Relaxed structures: CaAgZn2

In CaAgZn2, every Ag atom was replaced by Cu, Rh or Au. Each began in the structure of CaAgZn2, and the atoms and the lattice relaxed within its symmetry.

CaAgZn2 (R3m), relaxed in PBEsol (our DFT code):
{"group": "R3m", "cell": {"a": 4.393, "c": 14.776}, "sites": [["Ag", "3a", 0, 0, 0.2032], ["Ca", "3a", 0, 0, 0.0003], ["Zn", "3a", 0, 0, 0.4887], ["Zn", "3a", 0, 0, 0.7972]]}

CaAgZn2 (R3m), relaxed in WC (Quantum ESPRESSO):
{"group": "R3m", "cell": {"a": 4.389, "c": 14.738}, "sites": [["Ag", "3a", 0, 0, 0.7956], ["Ca", "3a", 0, 0, 0.9994], ["Zn", "3a", 0, 0, 0.2033], ["Zn", "3a", 0, 0, 0.5122]]}

CaAgZn2 (R3m), relaxed in r2SCAN+SOC (our DFT code):
{"group": "R3m", "cell": {"a": 4.41, "c": 15.139}, "sites": [["Ag", "3a", 0, 0, 0.7984], ["Ca", "3a", 0, 0, 0.9991], ["Zn", "3a", 0, 0, 0.2005], ["Zn", "3a", 0, 0, 0.5124]]}

CaAgZn2 (R3m), relaxed in HSE06 (our DFT code):
{"group": "R3m", "cell": {"a": 4.479, "c": 15.369}, "sites": [["Ag", "3a", 0, 0, 0.199], ["Ca", "3a", 0, 0, 0.9988], ["Zn", "3a", 0, 0, 0.493], ["Zn", "3a", 0, 0, 0.7987]]}

CaAgZn2 (R3m), relaxed in LDA (SIESTA):
{"group": "R3m", "cell": {"a": 4.334, "c": 14.23}, "sites": [["Ag", "3a", 0, 0, 0.7932], ["Ca", "3a", 0, 0, 0.0003], ["Zn", "3a", 0, 0, 0.2053], ["Zn", "3a", 0, 0, 0.5117]]}

CaCuZn2 (R3m), relaxed in PBEsol (our DFT code) (doubtful: two programs disagree under PBEsol):
{"group": "R3m", "cell": {"a": 4.216, "c": 14.953}, "sites": [["Ca", "3a", 0, 0, 0.0057], ["Cu", "3a", 0, 0, 0.8122], ["Zn", "3a", 0, 0, 0.2015], ["Zn", "3a", 0, 0, 0.4911]]}

CaCuZn2 (R3m), relaxed in WC (Quantum ESPRESSO):
{"group": "R3m", "cell": {"a": 4.22, "c": 14.949}, "sites": [["Ca", "3a", 0, 0, 0.0058], ["Cu", "3a", 0, 0, 0.8121], ["Zn", "3a", 0, 0, 0.202], ["Zn", "3a", 0, 0, 0.4906]]}

CaCuZn2 (R3m), relaxed in r2SCAN+SOC (our DFT code):
{"group": "R3m", "cell": {"a": 4.236, "c": 15.165}, "sites": [["Ca", "3a", 0, 0, 0.9945], ["Cu", "3a", 0, 0, 0.1864], ["Zn", "3a", 0, 0, 0.5086], ["Zn", "3a", 0, 0, 0.8001]]}

CaCuZn2 (R3m), relaxed in HSE06 (our DFT code):
{"group": "R3m", "cell": {"a": 4.32, "c": 15.282}, "sites": [["Ca", "3a", 0, 0, 0.0045], ["Cu", "3a", 0, 0, 0.8119], ["Zn", "3a", 0, 0, 0.1998], ["Zn", "3a", 0, 0, 0.4943]]}

CaRhZn2 (R3m), relaxed in PBEsol (our DFT code) (doubtful: two programs disagree under PBEsol):
{"group": "R3m", "cell": {"a": 4.287, "c": 14.902}, "sites": [["Ca", "3a", 0, 0, 0.9929], ["Rh", "3a", 0, 0, 0.1851], ["Zn", "3a", 0, 0, 0.5138], ["Zn", "3a", 0, 0, 0.7977]]}

CaRhZn2 (R3m), relaxed in WC (Quantum ESPRESSO):
{"group": "R3m", "cell": {"a": 4.294, "c": 14.908}, "sites": [["Ca", "3a", 0, 0, 0.9927], ["Rh", "3a", 0, 0, 0.1847], ["Zn", "3a", 0, 0, 0.5146], ["Zn", "3a", 0, 0, 0.7974]]}

CaRhZn2 (R3m), relaxed in r2SCAN+SOC (our DFT code):
{"group": "R3m", "cell": {"a": 4.302, "c": 15.173}, "sites": [["Ca", "3a", 0, 0, 0.9926], ["Rh", "3a", 0, 0, 0.1831], ["Zn", "3a", 0, 0, 0.5152], ["Zn", "3a", 0, 0, 0.7986]]}

CaRhZn2 (R3m), relaxed in HSE06 (our DFT code):
{"group": "R3m", "cell": {"a": 4.335, "c": 15.318}, "sites": [["Ca", "3a", 0, 0, 0.0072], ["Rh", "3a", 0, 0, 0.8175], ["Zn", "3a", 0, 0, 0.2015], ["Zn", "3a", 0, 0, 0.4843]]}

CaAuZn2 (R3m), relaxed in PBEsol (our DFT code) (doubtful: two programs disagree under PBEsol):
{"group": "R3m", "cell": {"a": 4.411, "c": 14.746}, "sites": [["Au", "3a", 0, 0, 0.8052], ["Ca", "3a", 0, 0, 0.0074], ["Zn", "3a", 0, 0, 0.2069], ["Zn", "3a", 0, 0, 0.4911]]}

CaAuZn2 (R3m), relaxed in WC (Quantum ESPRESSO):
{"group": "R3m", "cell": {"a": 4.413, "c": 14.757}, "sites": [["Au", "3a", 0, 0, 0.8042], ["Ca", "3a", 0, 0, 0.007], ["Zn", "3a", 0, 0, 0.2074], ["Zn", "3a", 0, 0, 0.4919]]}

CaAuZn2 (R3m), relaxed in r2SCAN+SOC (our DFT code):
{"group": "R3m", "cell": {"a": 4.422, "c": 15.048}, "sites": [["Au", "3a", 0, 0, 0.808], ["Ca", "3a", 0, 0, 0.0078], ["Zn", "3a", 0, 0, 0.2047], ["Zn", "3a", 0, 0, 0.4899]]}

CaAuZn2 (R3m), relaxed in MS0 (VASP):
{"group": "R3m", "cell": {"a": 4.405, "c": 15.149}, "sites": [["Au", "3a", 0, 0, 0.1879], ["Ca", "3a", 0, 0, 0.9897], ["Zn", "3a", 0, 0, 0.5188], ["Zn", "3a", 0, 0, 0.7931]]}

CaAuZn2 (R3m), relaxed in mBEEF (VASP):
{"group": "R3m", "cell": {"a": 4.434, "c": 15.323}, "sites": [["Au", "3a", 0, 0, 0.1873], ["Ca", "3a", 0, 0, 0.9898], ["Zn", "3a", 0, 0, 0.5171], ["Zn", "3a", 0, 0, 0.7953]]}

CaAuZn2 (R3m), relaxed in HSE06 (our DFT code):
{"group": "R3m", "cell": {"a": 4.47, "c": 15.285}, "sites": [["Au", "3a", 0, 0, 0.1933], ["Ca", "3a", 0, 0, 0.9929], ["Zn", "3a", 0, 0, 0.5084], ["Zn", "3a", 0, 0, 0.795]]}

CaAuZn2 (R3m), relaxed in LDA (SIESTA):
{"group": "R3m", "cell": {"a": 4.349, "c": 14.23}, "sites": [["Au", "3a", 0, 0, 0.7965], ["Ca", "3a", 0, 0, 0.0038], ["Zn", "3a", 0, 0, 0.2073], ["Zn", "3a", 0, 0, 0.503]]}

CaRhZn2 (R3m), held on the lattice of CaAgZn2, relaxed in r2SCAN (our DFT code):
{"group": "R3m", "cell": {"a": 4.41, "c": 15.146}, "sites": [["Ca", "3a", 0, 0, 0.994], ["Rh", "3a", 0, 0, 0.1813], ["Zn", "3a", 0, 0, 0.5123], ["Zn", "3a", 0, 0, 0.802]]}

CaRhZn2 (R3m), held on the lattice of CaAgZn2, relaxed in PBEsol (our DFT code):
{"group": "R3m", "cell": {"a": 4.393, "c": 14.777}, "sites": [["Ca", "3a", 0, 0, 0.006], ["Rh", "3a", 0, 0, 0.8166], ["Zn", "3a", 0, 0, 0.1997], ["Zn", "3a", 0, 0, 0.4882]]}

CaRhZn2 (R3m), held on the lattice of CaAgZn2, relaxed in WC (Quantum ESPRESSO):
{"group": "R3m", "cell": {"a": 4.389, "c": 14.728}, "sites": [["Ca", "3a", 0, 0, 0.0062], ["Rh", "3a", 0, 0, 0.8163], ["Zn", "3a", 0, 0, 0.2004], ["Zn", "3a", 0, 0, 0.4875]]}

CaRhZn2 (R3m), held on the lattice of CaAgZn2, relaxed in r2SCAN+SOC (our DFT code):
{"group": "R3m", "cell": {"a": 4.41, "c": 15.14}, "sites": [["Ca", "3a", 0, 0, 0.994], ["Rh", "3a", 0, 0, 0.1814], ["Zn", "3a", 0, 0, 0.5122], ["Zn", "3a", 0, 0, 0.802]]}

CaRhZn2 (R3m), held on the lattice of CaAgZn2, relaxed in HSE06 (our DFT code):
{"group": "R3m", "cell": {"a": 4.48, "c": 15.358}, "sites": [["Ca", "3a", 0, 0, 0.9949], ["Rh", "3a", 0, 0, 0.1801], ["Zn", "3a", 0, 0, 0.512], ["Zn", "3a", 0, 0, 0.8024]]}
